Relaxed structures: Li2O

In Li2O, every Li atom was replaced by Na or K. Each began in the structure of Li2O, and the atoms and the lattice relaxed within its symmetry.

Li2O (Fm-3m), relaxed in r2SCAN (VASP):
{"group": "Fm-3m", "cell": {"a": 4.557}, "sites": [["Li", "8c", 0.25, 0.25, 0.25], ["O", "4a", 0, 0, 0]]}

K2O (Fm-3m), relaxed in PBEsol (VASP):
{"group": "Fm-3m", "cell": {"a": 6.347}, "sites": [["K", "8c", 0.25, 0.25, 0.25], ["O", "4a", 0, 0, 0]]}

K2O (Fm-3m), relaxed in PBE (Quantum ESPRESSO):
{"group": "Fm-3m", "cell": {"a": 6.455}, "sites": [["K", "8c", 0.25, 0.25, 0.25], ["O", "4a", 0, 0, 0]]}

K2O (Fm-3m), relaxed in LDA (SIESTA):
{"group": "Fm-3m", "cell": {"a": 6.163}, "sites": [["K", "8c", 0.25, 0.25, 0.25], ["O", "4a", 0, 0, 0]]}
